Relaxed structures: NbAu2

Films of NbAu2 with (001) faces were cut to different thicknesses. Each has the bulk's composition, and bare surfaces. The in-plane lattice was held at the bulk's, and all atoms relaxed.

NbAu2 (I4/mmm), relaxed in r2SCAN (our DFT code):
{"group": "I4/mmm", "cell": {"a": 2.911, "c": 12.353}, "sites": [["Au", "4e", 0, 0, 0.3376], ["Nb", "2a", 0, 0, 0]]}

NbAu2 (I4/mmm), relaxed in PBEsol (VASP):
{"group": "I4/mmm", "cell": {"a": 2.883, "c": 12.228}, "sites": [["Au", "4e", 0, 0, 0.3374], ["Nb", "2a", 0, 0, 0]]}

NbAu2 (I4/mmm), relaxed in rVV10+SOC (our DFT code):
{"group": "I4/mmm", "cell": {"a": 2.954, "c": 12.473}, "sites": [["Au", "4e", 0, 0, 0.3382], ["Nb", "2a", 0, 0, 0]]}

NbAu2 (I4/mmm), relaxed in r2SCAN+SOC (our DFT code):
{"group": "I4/mmm", "cell": {"a": 2.907, "c": 12.308}, "sites": [["Au", "4e", 0, 0, 0.3375], ["Nb", "2a", 0, 0, 0]]}

NbAu2 (I4/mmm), relaxed in OFR2 (VASP):
{"group": "I4/mmm", "cell": {"a": 2.891, "c": 12.268}, "sites": [["Au", "4e", 0, 0, 0.3376], ["Nb", "2a", 0, 0, 0]]}

The (001) surface of NbAu2 (I4/mmm), 6.0 Å film, relaxed in r2SCAN (our DFT code):
3
Lattice="2.9107 0 0 0 2.9107 0 0 0 16.9352" pbc="T T F"
Au 0 0 6.501
Nb 1.455 1.455 8.468
Au 0 0 10.435

The (001) surface of NbAu2 (I4/mmm), 6.0 Å film, relaxed in PBEsol (VASP):
3
Lattice="2.8835 0 0 0 2.8835 0 0 0 16.9352" pbc="T T F"
Au 0 0 6.516
Nb 1.442 1.442 8.468
Au 0 0 10.419

The (001) surface of NbAu2 (I4/mmm), 6.0 Å film, relaxed in rVV10+SOC (our DFT code):
3
Lattice="2.9534 0 0 0 2.9534 0 0 0 16.9352" pbc="T T F"
Au 0 0 6.481
Nb 1.477 1.477 8.468
Au 0 0 10.454

The (001) surface of NbAu2 (I4/mmm), 6.0 Å film, relaxed in r2SCAN+SOC (our DFT code):
3
Lattice="2.9069 0 0 0 2.9069 0 0 0 16.9352" pbc="T T F"
Au 0 0 6.51
Nb 1.453 1.453 8.468
Au 0 0 10.425

The (001) surface of NbAu2 (I4/mmm), 12.1 Å film, relaxed in r2SCAN (our DFT code):
6
Lattice="2.9107 0 0 0 2.9107 0 0 0 22.9779" pbc="T T F"
Au 0 0 6.441
Nb 1.455 1.455 8.41
Au 0 0 10.407
Au 1.455 1.455 12.571
Nb 0 0 14.567
Au 1.455 1.455 16.537

The (001) surface of NbAu2 (I4/mmm), 12.1 Å film, relaxed in PBEsol (VASP):
6
Lattice="2.8835 0 0 0 2.8835 0 0 0 22.9779" pbc="T T F"
Au 0 0 6.486
Nb 1.442 1.442 8.439
Au 0 0 10.42
Au 1.442 1.442 12.558
Nb 0 0 14.539
Au 1.442 1.442 16.492

The (001) surface of NbAu2 (I4/mmm), 12.1 Å film, relaxed in rVV10+SOC (our DFT code):
6
Lattice="2.9534 0 0 0 2.9534 0 0 0 22.9779" pbc="T T F"
Au 0 0 6.391
Nb 1.477 1.477 8.375
Au 0 0 10.389
Au 1.477 1.477 12.589
Nb 0 0 14.603
Au 1.477 1.477 16.587

The (001) surface of NbAu2 (I4/mmm), 12.1 Å film, relaxed in r2SCAN+SOC (our DFT code):
6
Lattice="2.9069 0 0 0 2.9069 0 0 0 22.9779" pbc="T T F"
Au 0 0 6.461
Nb 1.453 1.453 8.419
Au 0 0 10.413
Au 1.453 1.453 12.565
Nb 0 0 14.559
Au 1.453 1.453 16.517

The (001) surface of NbAu2 (I4/mmm), 18.1 Å film, relaxed in r2SCAN (our DFT code):
9
Lattice="2.9107 0 0 0 2.9107 0 0 0 29.0206" pbc="T T F"
Au 0 0 6.377
Nb 1.455 1.455 8.348
Au 0 0 10.348
Au 1.455 1.455 12.508
Nb 0 0 14.51
Au 1.455 1.455 16.513
Au 0 0 18.673
Nb 1.455 1.455 20.672
Au 0 0 22.644

The (001) surface of NbAu2 (I4/mmm), 18.1 Å film, relaxed in PBEsol (VASP):
9
Lattice="2.8835 0 0 0 2.8835 0 0 0 29.0206" pbc="T T F"
Au 0 0 6.451
Nb 1.442 1.442 8.406
Au 0 0 10.389
Au 1.442 1.442 12.524
Nb 0 0 14.51
Au 1.442 1.442 16.497
Au 0 0 18.632
Nb 1.442 1.442 20.615
Au 0 0 22.57

The (001) surface of NbAu2 (I4/mmm), 18.1 Å film, relaxed in rVV10+SOC (our DFT code):
9
Lattice="2.9534 0 0 0 2.9534 0 0 0 29.0206" pbc="T T F"
Au 0 0 6.293
Nb 1.477 1.477 8.28
Au 0 0 10.297
Au 1.477 1.477 12.494
Nb 0 0 14.51
Au 1.477 1.477 16.527
Au 0 0 18.724
Nb 1.477 1.477 20.74
Au 0 0 22.728

The (001) surface of NbAu2 (I4/mmm), 18.1 Å film, relaxed in r2SCAN+SOC (our DFT code):
9
Lattice="2.9069 0 0 0 2.9069 0 0 0 29.0206" pbc="T T F"
Au 0 0 6.406
Nb 1.453 1.453 8.366
Au 0 0 10.362
Au 1.453 1.453 12.511
Nb 0 0 14.51
Au 1.453 1.453 16.509
Au 0 0 18.658
Nb 1.453 1.453 20.655
Au 0 0 22.615
